Relaxed structures from a DFT study of Ba on Si's site in Si3N4 (P63/m)

They can include metastable forms and reference structures, such as a clean host or a free molecule. Learned potentials proposed many of the starting structures, and made any amorphous part.

A periodic cell (BaN48Si35, charge -2), relaxed in r2SCAN:
84
Lattice="3.8028 -6.5866 5.8122 -7.6055 0 5.8122 -3.8028 -6.5866 -5.8122" pbc="T T T"
Ba -3.835 -6.141 -5.129
N -2.812 -8.702 -2.193
N -6.332 -6.41 -2.152
N -2.369 -4.553 -2.208
N -1.196 -11.046 -0.872
Si -3.587 -9.235 -0.722
N -5.177 -8.513 -0.739
N -1.464 -6.757 -0.732
N -8.98 -6.74 -0.708
Si -6.153 -5.416 -0.746
Si -1.592 -5.049 -0.742
N -4.721 -4.473 -0.712
N -1.369 -1.899 -0.707
N -7.561 -8.777 0.708
N -2.827 -8.705 0.721
N 0.012 -8.659 0.738
Si -5.983 -8.072 0.729
Si -1.334 -7.769 0.724
Si -8.881 -7.718 0.737
N -6.194 -6.353 0.734
N -2.375 -4.548 0.73
Si -3.984 -3.933 0.719
N -3.858 -2.209 0.735
Si -2.313 -1.521 0.718
Si -2.545 -11.962 2.232
Si -5.466 -11.625 2.203
N -3.904 -10.929 2.17
Si -3.593 -9.229 2.169
N -5.185 -8.52 2.187
N -1.467 -6.76 2.177
N -8.985 -6.745 2.182
Si -6.164 -5.421 2.198
Si 1.413 -5.418 2.176
Si -1.581 -5.059 2.182
Si -9.055 -4.948 2.169
N -4.761 -4.43 2.175
N 0.01 -4.371 2.184
Si 0.22 -2.673 2.183
Si -7.377 -2.61 2.196
N -1.369 -1.902 2.152
N -1.152 -11.098 2.336
N -7.465 -4.327 2.275
Si -0.222 -10.527 3.557
N -7.618 -8.76 3.621
N -2.791 -8.705 3.615
Si 1.552 -8.105 3.606
Si -8.983 -7.71 3.646
Si -1.37 -7.727 3.604
N -6.18 -6.367 3.646
N 1.267 -6.406 3.596
N -2.433 -4.58 3.628
Si -4.009 -3.892 3.625
N -3.814 -2.186 3.607
Si -2.231 -1.502 3.634
N -6.237 -11.18 3.682
Si -7.867 -10.486 3.718
N -0.018 -8.8 3.667
Si -6.024 -8.102 3.655
N -6.581 -2.108 3.667
Si -5.166 -1.107 3.651
N -3.664 -10.915 5.003
Si 1.249 -5.378 5.022
Si -5.255 -11.525 5.106
Si -3.573 -9.2 5.071
N -5.151 -8.524 5.08
N -1.436 -6.776 5.075
Si -6.204 -5.418 5.101
Si -1.648 -5.057 5.089
N -7.595 -4.371 5.106
N -4.83 -4.356 5.066
N -0.105 -4.341 5.08
Si -7.389 -2.67 5.092
N -5.893 -11.038 6.546
N -2.787 -8.718 6.543
Si -6.069 -8.127 6.541
Si -1.399 -7.704 6.538
N 1.197 -6.37 6.535
N -6.089 -6.331 6.536
N -2.481 -4.636 6.54
Si -4.033 -3.902 6.543
N -6.549 -2.141 6.544
N -5.143 -8.504 8.011
N -1.438 -6.766 8.001
N -4.812 -4.367 7.99

A periodic cell (BaN48Si35, atomic moments summing to 1.4 μB), relaxed in r2SCAN:
84
Lattice="3.8028 -6.5866 5.8122 -7.6055 0 5.8122 -3.8028 -6.5866 -5.8122" pbc="T T T"
Ba -3.822 -6.195 -5.119
N -2.807 -8.71 -2.199
N -6.273 -6.394 -2.18
N -2.381 -4.563 -2.213
N -1.188 -11.031 -0.853
Si -3.606 -9.236 -0.743
N -5.177 -8.513 -0.746
N -1.461 -6.762 -0.737
N -8.974 -6.735 -0.706
Si -6.153 -5.416 -0.749
Si -1.596 -5.038 -0.746
N -4.733 -4.449 -0.73
N -1.362 -1.915 -0.706
N -7.557 -8.788 0.717
N -2.829 -8.727 0.715
N 0.011 -8.596 0.719
Si -5.984 -8.076 0.72
Si -8.871 -7.728 0.729
Si -1.456 -7.71 0.715
N -6.186 -6.356 0.722
N -2.39 -4.565 0.724
Si -3.995 -3.93 0.717
N -3.857 -2.21 0.719
Si -2.311 -1.536 0.718
N -1.367 -1.919 2.145
Si -2.56 -11.966 2.21
Si -5.47 -11.635 2.195
N -3.906 -10.93 2.163
Si -3.607 -9.236 2.175
N -5.184 -8.524 2.179
N -1.444 -6.764 2.166
N -8.985 -6.742 2.168
Si -6.167 -5.427 2.188
Si 1.399 -5.423 2.18
Si -1.588 -5.044 2.178
Si -9.065 -4.943 2.158
N -4.772 -4.423 2.173
N 0.009 -4.382 2.178
Si 0.225 -2.681 2.173
Si -7.348 -2.629 2.199
N -1.156 -11.061 2.303
N -7.475 -4.337 2.259
Si -0.212 -10.509 3.563
N -7.619 -8.762 3.648
N -0.002 -8.783 3.614
N -2.782 -8.711 3.606
Si -6.021 -8.101 3.636
Si 1.579 -8.102 3.623
Si -8.989 -7.71 3.626
Si -1.371 -7.726 3.611
N -6.185 -6.377 3.637
N 1.313 -6.394 3.614
N -2.439 -4.592 3.622
Si -4.016 -3.894 3.626
N -3.81 -2.181 3.617
Si -2.223 -1.507 3.623
N -6.242 -11.182 3.675
Si -7.856 -10.488 3.698
N -6.574 -2.118 3.667
Si -5.166 -1.107 3.651
N -3.672 -10.924 5.005
Si 1.237 -5.381 5.041
Si -5.266 -11.522 5.103
Si -3.549 -9.217 5.065
N -5.141 -8.538 5.065
N -1.422 -6.778 5.07
Si -6.217 -5.431 5.084
Si -1.654 -5.061 5.085
N -7.599 -4.385 5.104
N -4.835 -4.383 5.073
N -0.104 -4.342 5.077
Si -7.376 -2.684 5.092
N -5.93 -10.996 6.54
N -2.787 -8.718 6.539
Si -5.948 -8.138 6.537
Si -1.396 -7.705 6.536
N -6.152 -6.386 6.535
N 1.21 -6.373 6.531
N -2.482 -4.644 6.536
Si -4.031 -3.91 6.537
N -6.537 -2.157 6.54
N -5.129 -8.516 8.016
N -1.428 -6.769 8
N -4.816 -4.392 7.985

A periodic cell (BaN48Si35, charge +2, atomic moments summing to 1.4 μB), relaxed in r2SCAN:
84
Lattice="3.8028 -6.5866 5.8122 -7.6055 0 5.8122 -3.8028 -6.5866 -5.8122" pbc="T T T"
Ba -3.817 -6.162 -5.107
N -2.806 -8.747 -2.194
N -6.247 -6.386 -2.176
N -2.395 -4.549 -2.217
Si -1.485 -7.664 -2.133
N -1.187 -11.096 -0.756
N -1.615 -6.694 -0.753
Si -3.611 -9.273 -0.728
N -5.174 -8.517 -0.726
N -8.965 -6.768 -0.72
Si -6.13 -5.415 -0.735
Si -1.626 -4.991 -0.725
N -4.729 -4.437 -0.709
N -1.377 -1.907 -0.733
Si -1.427 -7.719 0.618
N -2.8 -8.766 0.721
Si -5.984 -8.062 0.733
Si -8.878 -7.75 0.732
N -6.189 -6.344 0.731
N -2.389 -4.53 0.748
Si -3.995 -3.919 0.746
N -3.851 -2.21 0.702
Si -2.304 -1.555 0.711
N -7.55 -8.781 0.819
N -1.36 -6.811 2.096
N -1.353 -1.906 2.143
Si -2.627 -12.009 2.197
Si -5.492 -11.647 2.181
N -3.928 -10.932 2.173
Si -3.608 -9.238 2.176
N -5.204 -8.518 2.206
N -8.967 -6.779 2.199
Si -6.161 -5.405 2.189
Si 1.419 -5.394 2.207
Si -1.567 -5.073 2.164
Si -9.05 -4.998 2.234
N -4.782 -4.406 2.192
N 0.015 -4.381 2.177
N -7.504 -4.328 2.238
Si 0.222 -2.69 2.163
N -1.169 -11.139 2.361
N -0.011 -8.801 3.51
Si -0.211 -10.502 3.606
N -2.756 -8.743 3.589
Si 1.567 -8.093 3.582
Si -1.366 -7.732 3.569
N 1.298 -6.401 3.603
N -2.443 -4.644 3.606
Si -4 -3.902 3.64
N -3.797 -2.186 3.626
N -6.618 -2.098 3.63
Si -2.208 -1.517 3.628
Si -5.175 -1.141 3.625
N -6.244 -11.189 3.687
Si -5.931 -8.023 3.68
N -6.2 -6.335 3.653
Si -7.872 -10.564 3.816
N -7.608 -8.709 4.24
Si -5.229 -11.596 5.041
N -3.676 -10.931 5.016
N -1.412 -6.801 5.044
Si 1.226 -5.417 5.047
Si -3.511 -9.213 5.062
N -5.053 -8.477 5.057
Si -6.216 -5.374 5.108
Si -1.662 -5.088 5.074
N -7.619 -4.365 5.085
N -0.112 -4.37 5.083
N -4.837 -4.333 5.096
Si -7.393 -2.667 5.07
N -7.567 -8.549 5.806
Si -5.973 -8.047 6.438
N -5.843 -11.038 6.539
N -2.769 -8.731 6.538
Si -1.386 -7.711 6.52
N 1.209 -6.398 6.539
N -2.498 -4.668 6.529
N -6.546 -2.148 6.525
N -6.114 -6.315 6.554
Si -4.026 -3.906 6.574
N -5.214 -8.533 7.936
Si -3.598 -9.188 7.972
N -1.411 -6.773 7.992
N -4.805 -4.311 8.062

A periodic cell (BaN48Si35, charge +4), relaxed in r2SCAN:
84
Lattice="3.8028 -6.5866 5.8122 -7.6055 0 5.8122 -3.8028 -6.5866 -5.8122" pbc="T T T"
N -2.879 -8.756 -2.17
Si -1.509 -7.732 -2.187
N -6.208 -6.469 -2.196
N -2.406 -4.509 -2.215
N -1.066 -11.066 -0.818
Si -3.722 -9.259 -0.751
N -1.598 -6.741 -0.763
Si -6.148 -5.555 -0.755
Si -1.563 -5.008 -0.81
N -5.303 -8.635 -0.744
N -9.079 -6.805 -0.715
N -4.843 -4.41 -0.693
N -1.424 -2.075 -0.666
N -3.094 -8.484 0.719
Si -6.093 -8.167 0.71
Si -9.047 -7.751 0.735
Si -2.441 -6.884 0.724
N -6.151 -6.439 0.732
N -2.535 -4.908 0.732
N -3.871 -2.243 0.718
Ba -0.495 -9.14 0.767
N -7.685 -8.793 0.754
Si -4.077 -3.947 0.756
Si -2.254 -1.546 0.754
N -3.82 -10.982 2.141
Si -2.411 -12.045 2.191
Si -3.714 -9.268 2.175
N -5.306 -8.637 2.188
N -1.56 -6.751 2.188
N -9.103 -6.749 2.159
Si -6.191 -5.519 2.191
Si 1.407 -5.485 2.217
Si -9.168 -5.031 2.199
N -7.559 -4.443 2.218
N -4.847 -4.441 2.203
N 0.022 -4.437 2.152
Si 0.174 -2.703 2.185
N -1.451 -2.108 2.172
N -1.086 -11.036 2.299
Si -1.561 -5.016 2.276
Si -7.3 -2.764 2.346
N -0.021 -8.784 3.544
N -6.214 -11.17 3.586
Si -7.863 -10.58 3.633
Si -0.254 -10.52 3.634
N -2.792 -8.76 3.572
Si -6.144 -8.175 3.583
Si -1.398 -7.719 3.62
N -3.848 -2.22 3.615
Si -2.267 -1.589 3.61
Si -5.187 -1.175 3.649
N -7.717 -8.798 3.735
Si 1.575 -8.107 3.718
N -6.188 -6.461 3.664
N 1.289 -6.418 3.657
N -2.441 -4.577 3.658
Si -4.045 -3.917 3.655
N -6.495 -2.284 3.744
Si -5.312 -11.72 4.918
N -3.711 -11.101 4.996
Si -3.417 -9.454 4.975
N -5.133 -8.834 4.989
N -1.452 -6.798 5.08
Si -6.185 -5.492 5.099
Si 1.382 -5.447 5.108
Si -1.617 -5.059 5.099
N -4.828 -4.454 5.087
N -7.579 -4.448 5.14
N -0.014 -4.387 5.133
Si -7.398 -2.706 5.153
N -5.728 -9.511 6.154
N -5.868 -10.848 6.365
N -3.031 -8.629 6.529
Si -1.402 -7.711 6.539
N -6.006 -6.515 6.543
N -2.466 -4.627 6.525
Si -4.05 -3.928 6.535
N 1.366 -6.422 6.552
N -6.624 -2.183 6.581
Si -5 -7.901 6.665
Si -1.617 -5.072 7.943
N -1.47 -6.81 8.002
N -4.828 -4.454 7.972
N -4.937 -8.423 8.258

A periodic cell (BaN48Si35, charge -1, atomic moments summing to 0.7 μB), relaxed in r2SCAN:
84
Lattice="3.8028 -6.5866 5.8122 -7.6055 0 5.8122 -3.8028 -6.5866 -5.8122" pbc="T T T"
Ba -3.83 -6.149 -5.114
N -2.809 -8.699 -2.199
N -6.31 -6.403 -2.158
N -2.375 -4.546 -2.21
N -1.191 -11.017 -0.857
Si -3.592 -9.238 -0.737
N -5.172 -8.512 -0.739
N -8.983 -6.726 -0.701
N -1.477 -6.749 -0.738
Si -6.153 -5.418 -0.744
Si -1.599 -5.03 -0.745
N -4.728 -4.461 -0.713
N -1.362 -1.901 -0.705
N -7.56 -8.78 0.716
N -2.818 -8.72 0.717
N 0.032 -8.529 0.745
Si -5.98 -8.075 0.727
Si -8.876 -7.715 0.734
Si -1.431 -7.706 0.719
N -6.19 -6.356 0.732
N -2.384 -4.548 0.73
Si -3.992 -3.925 0.722
N -3.854 -2.203 0.733
Si -2.309 -1.519 0.721
Si -2.535 -11.955 2.23
Si -5.463 -11.625 2.201
N -3.899 -10.93 2.172
Si -3.592 -9.238 2.177
N -5.177 -8.52 2.185
N -1.466 -6.751 2.173
N -8.988 -6.731 2.173
Si -6.166 -5.424 2.194
Si 1.4 -5.421 2.185
Si -1.587 -5.038 2.184
Si -9.065 -4.93 2.164
N -4.767 -4.425 2.179
N 0.009 -4.372 2.18
Si 0.222 -2.67 2.177
Si -7.347 -2.62 2.204
N -1.367 -1.906 2.151
N -1.154 -11.057 2.318
N -7.47 -4.331 2.268
Si -0.227 -10.519 3.562
N -7.621 -8.759 3.637
N -0.009 -8.79 3.646
N -2.78 -8.704 3.612
Si -6.023 -8.104 3.644
Si 1.565 -8.101 3.618
Si -8.986 -7.703 3.632
Si -1.363 -7.721 3.611
N -6.186 -6.374 3.643
N 1.285 -6.4 3.605
N -2.437 -4.579 3.63
Si -4.015 -3.891 3.63
N -3.81 -2.182 3.621
Si -2.226 -1.5 3.633
N -6.239 -11.173 3.677
Si -7.87 -10.492 3.708
N -6.569 -2.112 3.673
Si -5.16 -1.1 3.656
N -3.667 -10.919 5.01
Si 1.257 -5.37 5.03
Si -5.264 -11.51 5.105
Si -3.546 -9.211 5.069
N -5.132 -8.528 5.069
N -1.431 -6.773 5.076
Si -6.217 -5.424 5.09
Si -1.646 -5.055 5.09
N -7.598 -4.375 5.108
N -4.833 -4.377 5.075
N -0.1 -4.34 5.076
Si -7.381 -2.671 5.096
N -5.92 -10.98 6.543
N -2.78 -8.716 6.544
Si -5.955 -8.134 6.541
Si -1.392 -7.698 6.541
N -6.137 -6.369 6.537
N 1.21 -6.365 6.536
N -2.477 -4.634 6.54
Si -4.03 -3.905 6.542
N -6.542 -2.142 6.544
N -5.119 -8.506 8.021
N -1.436 -6.763 8.005
N -4.816 -4.387 7.982

A periodic cell (BaN48Si35, charge +1, atomic moments summing to 0.7 μB), relaxed in r2SCAN:
84
Lattice="3.8028 -6.5866 5.8122 -7.6055 0 5.8122 -3.8028 -6.5866 -5.8122" pbc="T T T"
Ba -3.833 -6.238 -5.127
N -2.806 -8.738 -2.197
N -6.237 -6.393 -2.184
N -2.383 -4.533 -2.225
Si -1.483 -7.644 -2.149
N -1.213 -11.081 -0.765
N -1.623 -6.688 -0.76
Si -3.604 -9.276 -0.731
N -5.171 -8.522 -0.727
N -8.952 -6.754 -0.707
Si -6.139 -5.41 -0.742
Si -1.62 -4.985 -0.743
N -4.721 -4.446 -0.711
N -1.385 -1.928 -0.734
Si -1.424 -7.712 0.607
N -2.797 -8.76 0.718
Si -5.98 -8.058 0.733
Si -8.876 -7.738 0.736
N -6.179 -6.343 0.731
N -2.382 -4.532 0.742
Si -3.992 -3.928 0.743
N -3.857 -2.215 0.701
Si -2.31 -1.56 0.71
N -7.547 -8.778 0.82
N -1.362 -6.811 2.092
N -1.362 -1.929 2.143
Si -2.637 -12.016 2.191
Si -5.492 -11.641 2.2
N -3.927 -10.929 2.162
Si -3.605 -9.239 2.174
N -5.2 -8.516 2.207
N -8.962 -6.763 2.19
Si -6.173 -5.398 2.193
Si 1.426 -5.401 2.211
Si -1.565 -5.072 2.161
Si -9.071 -4.936 2.155
N -4.776 -4.412 2.19
N 0.019 -4.386 2.184
Si 0.225 -2.694 2.163
N -7.489 -4.325 2.258
N -1.175 -11.158 2.373
N -0.013 -8.806 3.501
Si -0.199 -10.513 3.601
N -2.755 -8.737 3.584
Si 1.569 -8.103 3.579
Si -1.364 -7.734 3.567
N 1.296 -6.41 3.606
N -2.444 -4.645 3.606
Si -4.002 -3.9 3.638
N -3.798 -2.183 3.629
N -6.611 -2.089 3.641
Si -2.207 -1.523 3.627
Si -5.172 -1.122 3.644
N -6.24 -11.179 3.698
Si -5.926 -8.023 3.685
N -6.187 -6.336 3.656
Si -7.869 -10.566 3.83
N -7.606 -8.703 4.233
N -3.662 -10.929 5.002
N -1.417 -6.802 5.042
Si 1.221 -5.417 5.044
Si -5.249 -11.542 5.119
Si -3.501 -9.225 5.062
N -5.041 -8.474 5.057
Si -6.211 -5.381 5.113
Si -1.665 -5.089 5.079
N -7.61 -4.369 5.1
N -0.119 -4.371 5.078
N -4.832 -4.337 5.097
Si -7.389 -2.672 5.073
N -7.566 -8.534 5.801
Si -5.968 -8.066 6.44
N -5.944 -11.043 6.538
N -2.766 -8.727 6.54
Si -1.387 -7.708 6.526
N 1.183 -6.405 6.536
N -2.497 -4.669 6.537
N -6.537 -2.165 6.528
N -6.106 -6.322 6.559
Si -4.024 -3.903 6.579
N -5.198 -8.526 7.942
Si -3.584 -9.2 7.98
N -1.411 -6.769 7.999
N -4.801 -4.316 8.064

A periodic cell (BaN48Si35, charge +1, atomic moments summing to 2.1 μB), relaxed in r2SCAN:
84
Lattice="3.8028 -6.5866 5.8122 -7.6055 0 5.8122 -3.8028 -6.5866 -5.8122" pbc="T T T"
Ba -3.803 -6.147 -5.187
N -2.814 -8.716 -2.195
N -6.242 -6.371 -2.192
N -2.386 -4.587 -2.197
N -1.194 -11.041 -0.839
Si -3.602 -9.243 -0.734
N -5.174 -8.503 -0.744
N -8.961 -6.755 -0.724
N -1.448 -6.772 -0.723
Si -6.14 -5.406 -0.74
Si -1.59 -5.055 -0.719
N -4.732 -4.438 -0.713
N -1.367 -1.898 -0.722
N -7.557 -8.782 0.728
N -2.823 -8.736 0.724
Si -5.987 -8.071 0.719
Si -8.88 -7.741 0.729
Si -1.413 -7.735 0.724
N -6.19 -6.346 0.72
N -2.387 -4.559 0.732
Si -3.986 -3.923 0.733
N -3.85 -2.205 0.702
Si -2.303 -1.534 0.709
N 0.013 -8.703 0.781
N -1.357 -1.894 2.134
Si -2.621 -11.993 2.178
Si -5.491 -11.637 2.183
N -3.921 -10.921 2.171
Si -3.625 -9.216 2.172
N -5.202 -8.516 2.186
N -8.987 -6.769 2.182
N -1.442 -6.77 2.166
Si -6.152 -5.423 2.189
Si 1.402 -5.407 2.171
Si -9.04 -5.015 2.23
Si -1.581 -5.05 2.182
N -4.776 -4.406 2.178
N 0.007 -4.369 2.171
Si 0.224 -2.671 2.17
Si -7.372 -2.61 2.189
N -7.488 -4.335 2.251
N -1.15 -11.141 2.367
Si -0.189 -10.502 3.616
N -0.014 -8.792 3.561
N -2.79 -8.721 3.608
Si -6.03 -8.09 3.648
Si 1.573 -8.083 3.604
Si -9.003 -7.728 3.649
Si -1.387 -7.719 3.606
N -6.188 -6.365 3.636
N 1.274 -6.398 3.585
N -2.438 -4.591 3.62
Si -4.006 -3.885 3.629
N -3.794 -2.17 3.603
Si -2.204 -1.506 3.616
Si -5.167 -1.126 3.63
N -6.254 -11.198 3.677
Si -7.882 -10.497 3.718
N -7.623 -8.763 3.725
N -6.585 -2.113 3.653
Si -5.232 -11.581 5.027
N -3.676 -10.914 5.005
Si 1.238 -5.377 5.007
Si -3.57 -9.19 5.07
N -5.165 -8.532 5.08
N -1.426 -6.783 5.068
Si -6.203 -5.405 5.082
Si -1.656 -5.063 5.082
N -7.603 -4.377 5.086
N -4.836 -4.346 5.068
N -0.11 -4.346 5.081
Si -7.386 -2.675 5.082
N -5.802 -11.039 6.54
N -2.79 -8.722 6.538
Si -5.988 -8.075 6.538
Si -1.396 -7.709 6.528
N 1.225 -6.371 6.515
N -6.115 -6.337 6.525
N -2.493 -4.649 6.53
Si -4.036 -3.905 6.544
N -6.552 -2.138 6.528
N -5.153 -8.516 7.998
N -1.411 -6.767 7.99
N -4.823 -4.362 7.995

A periodic cell (BaN48Si35, charge +3, atomic moments summing to 0.7 μB), relaxed in r2SCAN:
84
Lattice="3.8028 -6.5866 5.8122 -7.6055 0 5.8122 -3.8028 -6.5866 -5.8122" pbc="T T T"
N -2.881 -8.746 -2.173
Si -1.501 -7.732 -2.191
N -6.226 -6.466 -2.195
N -2.394 -4.509 -2.219
N -1.095 -11.049 -0.825
Si -3.721 -9.264 -0.754
N -1.591 -6.742 -0.765
Si -6.16 -5.545 -0.758
Si -1.557 -5.009 -0.816
N -5.3 -8.626 -0.747
N -9.075 -6.8 -0.713
N -4.829 -4.429 -0.695
N -1.42 -2.072 -0.659
N -7.684 -8.796 0.749
N -3.091 -8.487 0.715
Si -6.091 -8.164 0.707
Si -9.043 -7.747 0.735
Si -2.427 -6.894 0.723
N -6.161 -6.436 0.73
N -2.526 -4.908 0.732
N -3.871 -2.247 0.719
Ba -0.481 -9.163 0.768
Si -4.074 -3.954 0.752
Si -2.258 -1.538 0.755
Si -5.419 -11.657 2.142
N -3.824 -10.985 2.142
Si -2.409 -12.037 2.188
Si -3.708 -9.276 2.175
N -5.301 -8.633 2.177
N -1.553 -6.754 2.19
N -9.095 -6.745 2.157
Si -6.198 -5.514 2.19
Si 1.407 -5.488 2.218
Si -9.165 -5.017 2.176
N -4.84 -4.45 2.201
N -7.552 -4.435 2.217
N 0.022 -4.434 2.151
Si 0.174 -2.7 2.185
N -1.451 -2.101 2.173
N -1.085 -11.046 2.305
Si -1.558 -5.018 2.278
Si -7.303 -2.758 2.345
N -6.223 -11.174 3.592
Si -7.874 -10.583 3.641
Si -0.251 -10.534 3.624
N -2.785 -8.76 3.569
N -0.014 -8.79 3.552
Si -6.136 -8.18 3.58
Si -1.391 -7.728 3.621
N -3.847 -2.221 3.616
Si -2.269 -1.581 3.61
N -7.714 -8.798 3.729
Si 1.58 -8.101 3.724
N -6.19 -6.461 3.659
N 1.275 -6.416 3.658
N -2.444 -4.582 3.659
Si -4.046 -3.919 3.653
N -6.486 -2.29 3.747
Si -5.187 -1.172 3.653
Si -5.326 -11.705 4.942
N -3.714 -11.088 5.005
Si -3.435 -9.436 4.975
N -5.12 -8.812 4.956
N -1.451 -6.801 5.08
Si -6.184 -5.5 5.1
Si 1.368 -5.435 5.104
Si -1.618 -5.06 5.104
N -4.826 -4.459 5.086
N -7.574 -4.45 5.143
N -0.031 -4.384 5.122
Si -7.394 -2.707 5.152
N -5.677 -9.498 6.158
N -5.913 -10.869 6.381
N -3.018 -8.633 6.533
Si -1.406 -7.714 6.541
N -6.011 -6.521 6.544
N 1.35 -6.42 6.55
N -2.47 -4.633 6.53
Si -4.048 -3.933 6.536
N -6.621 -2.182 6.582
Si -5.029 -7.935 6.674
N -1.472 -6.812 8.005
N -4.83 -4.455 7.969
N -4.928 -8.403 8.28

A periodic cell (BaN96Si71, charge -2), relaxed in r2SCAN:
168
Lattice="0 13.1731 0 11.4083 6.5866 0 -3.8028 6.5866 -11.6244" pbc="T T T"
N -2.094 8.701 -10.896
N 3.746 10.94 -10.896
N 1.013 11.001 -10.897
Si -2.268 11.599 -10.897
Si 5.288 11.638 -10.899
Si 2.393 12.023 -10.898
N -2.291 13.403 -10.9
N 4.989 13.37 -10.901
Ba 7.572 13.599 -10.913
N 1.297 15.089 -10.899
Si -0.246 15.84 -10.898
N 0.035 17.545 -10.9
N -2.753 17.584 -10.897
N 4.774 17.61 -10.902
N 7.616 17.659 -10.894
Si 1.619 18.241 -10.899
Si 6.267 18.544 -10.9
Si -1.287 18.602 -10.896
N 1.412 19.964 -10.896
N 5.211 21.761 -10.898
Si 3.612 22.395 -10.898
Si -1.466 8.204 -9.456
N 6.229 11.251 -9.465
Si -2.413 14.312 -9.457
Si 4.01 17.086 -9.456
N -1.382 6.401 -9.447
N 0.127 8.812 -9.35
Si 0.221 10.529 -9.43
N -1.346 11.224 -9.429
N 2.353 12.959 -9.437
Si 5.049 14.361 -9.388
Si 2.138 14.681 -9.442
N -1.049 15.389 -9.431
N 3.687 15.391 -9.444
N 2.416 17.798 -9.437
N 6.137 19.553 -9.438
Si 1.431 20.902 -9.43
Si 6.013 21.253 -9.443
N 2.846 21.879 -9.445
N 7.602 21.948 -9.445
Si 7.814 23.649 -9.445
N 6.428 15.244 -9.284
Si 7.356 15.814 -8.059
Si -1.388 5.449 -7.993
N -2.404 8.57 -8.016
Si 3.602 9.24 -7.989
N 1.025 11.013 -7.966
N 3.786 10.95 -8.003
N 8.605 11.018 -7.998
Si -2.232 11.634 -8.009
Si 5.361 11.652 -7.986
Si 2.422 12.02 -7.979
N 5.055 13.333 -7.953
N -2.406 13.374 -7.996
N 1.333 15.129 -7.977
Si -0.234 15.861 -7.981
N 7.59 17.546 -7.966
N -0.013 17.574 -7.986
N 4.794 17.594 -7.99
Si 1.587 18.232 -7.984
Si 6.218 18.588 -8.009
N 1.42 19.953 -7.978
N 5.196 21.748 -7.986
Si -1.607 8.117 -6.553
N -1.419 6.386 -6.536
Si 1.371 7.739 -6.534
N 2.783 8.748 -6.541
N -0.004 8.782 -6.517
Si 0.198 10.502 -6.534
Si 7.805 10.502 -6.539
N -1.385 11.205 -6.537
N 6.22 11.206 -6.544
N 2.376 12.97 -6.527
Si 5.186 14.329 -6.542
Si 2.204 14.695 -6.534
N 6.606 15.317 -6.516
N -1.038 15.358 -6.539
N 3.796 15.37 -6.541
Si 4.005 17.083 -6.545
N 2.413 17.776 -6.531
N 6.188 19.548 -6.544
Si 8.979 20.909 -6.547
Si 6.015 21.269 -6.54
N 7.601 21.959 -6.541
N -0.013 4.388 -5.095
Si 1.579 5.057 -5.078
Si -1.389 5.432 -5.083
N 1.402 6.787 -5.083
N 5.17 8.556 -5.091
Si 3.585 9.259 -5.091
N 1.008 11.001 -5.077
N 3.789 10.977 -5.094
N 8.608 11.007 -5.089
Si 5.38 11.659 -5.09
Si 2.409 12.023 -5.08
N 5.198 13.378 -5.078
N 1.372 15.147 -5.085
N 8.988 15.148 -5.083
Si -0.22 15.839 -5.08
Si 7.394 15.835 -5.088
N 4.81 17.583 -5.092
N 7.597 17.558 -5.068
Si 9.184 18.243 -5.09
Si 6.216 18.598 -5.095
N 9 19.964 -5.096
N -1.005 15.322 -3.652
N 2.418 4.615 -3.631
N 6.179 6.38 -3.647
Si 1.373 7.733 -3.628
Si 6.005 8.102 -3.637
N 0.001 8.786 -3.625
N 2.764 8.771 -3.645
N 7.594 8.784 -3.641
Si 0.2 10.503 -3.629
Si 7.805 10.498 -3.633
N 6.211 11.187 -3.644
N 2.38 12.973 -3.63
N 9.994 12.965 -3.633
Si 5.177 14.33 -3.633
Si 2.192 14.705 -3.615
Si 9.821 14.687 -3.637
N 6.591 15.333 -3.626
N 3.795 15.368 -3.648
Si 4.002 17.087 -3.637
N 10.026 17.796 -3.629
Si 8.987 20.916 -3.635
N -0.017 4.376 -2.202
Si 1.571 5.046 -2.161
Si 6.225 5.431 -2.194
N 1.404 6.788 -2.179
N 5.131 8.539 -2.198
Si 3.568 9.274 -2.194
N 1 11.018 -2.169
N 3.789 10.986 -2.193
N 8.594 11.012 -2.19
Si 5.389 11.648 -2.188
Si 2.416 12.035 -2.174
Si 10.02 12.004 -2.167
N 5.222 13.367 -2.188
N 9.002 15.163 -2.187
Si 7.407 15.826 -2.183
N 7.59 17.538 -2.163
N 4.827 17.6 -2.203
Si 9.164 18.238 -2.189
N 8.859 19.921 -2.222
Si -0.255 2.645 -2.111
N 1.392 15.151 -2.15
N 10.215 8.675 -0.887
Si 8.846 7.776 -0.789
N 3.93 15.4 -0.818
Si 4.024 3.944 -0.74
N 2.455 4.636 -0.74
N 6.156 6.372 -0.735
Si 1.389 7.726 -0.717
Si 5.937 8.092 -0.731
N -0.002 8.774 -0.725
N 2.755 8.803 -0.744
N 7.484 8.804 -0.737
Si 0.208 10.475 -0.723
Si 7.813 10.498 -0.723
N 6.218 11.211 -0.738
N 2.425 12.987 -0.721
N 9.941 12.967 -0.737
Si 5.235 14.317 -0.739
Si 9.816 14.667 -0.73
Si 2.338 14.793 -0.711
N 6.65 15.293 -0.725
N 10.032 17.835 -0.708
